Computed properties of Cu3Ga8Ge4 (C2)

This crystal was built from RhGe4 (P3121) by replacing Rh by Ru, then replacing Ru by Cu, then replacing 66.7% of the Ge by Ga in an ordered pattern.

r2SCAN: meta-GGA DFT (our DFT code), gave the structure
HSE06: hybrid DFT (our DFT code), at the r2SCAN geometry
PBEsol: plane-wave DFT (our DFT code), relaxed for itself
PET-OMat-S: machine-learned potential, relaxed for itself

Computing times, on virtual CPUs of a shared AMD EPYC server
Method | k-points | One run
r2SCAN (our DFT code) | 6×6×4 | 3.8 min on 1 CPU
r2SCAN (VASP) | 6×6×4 | not given
PBEsol (our DFT code) | 6×6×4 | 2.6 min on 1 CPU
r2SCAN+rVV10 (our DFT code) | 6×6×4 | 73 s on 2 CPUs
HSE06 (our DFT code) | 6×6×4 | 4.2 min on 8 CPUs
PET-OMat-S | n/a | under 1 s on 1 CPU
One run is the wall time to compute the 15-atom cell from scratch, at fixed geometry with those k-points, plus any analysis of its bands, orbitals and charges, which differs between methods.

HSE06 tends to make a metal's bands too wide and its moments too large, so a GGA is often nearer to measurement. The density of states is a broadened average over interpolated bands, and can be 20% or more from the value at the Fermi level itself.

Method | Formation energy (eV/atom) | Volume per atom (Å³) | Bulk modulus (GPa) | Density of states within 0.4 eV of E_F (states/eV per atom)
r2SCAN | 0.075 | 16.93 | n/a | 0.28
HSE06 | n/a | n/a | n/a | 0.24
PBEsol | −0.004 | 16.64 | n/a | 0.31
PET-OMat-S | 0.030 | 17.69 | 61 | n/a

It has no band gap in r2SCAN. It has none in HSE06 either.

At 0 K, PET-OMat-S finds no imaginary vibration in a supercell of 60 atoms. In r2SCAN it is unstable against its elements.

The crystal is monoclinic, C2 (No. 5), with a = 10.441 Å, b = 6.027 Å, c = 8.072 Å, β = 90.0°. Its sites are Ga 4c (0.0405, 0.041, 0.834), 4c (0.1241, 0.365, 0.069), 4c (0.3833, 0.129, 0.268), 4c (0.2481, 0.007, 0.602); Ge 2b (0, 0.935, 1/2), 4c (0.2171, 0.783, 0.163), 2b (0, 0.423, 1/2); Cu 4c (0.1523, 0.145, 0.333), 2a (0, 0.702, 0).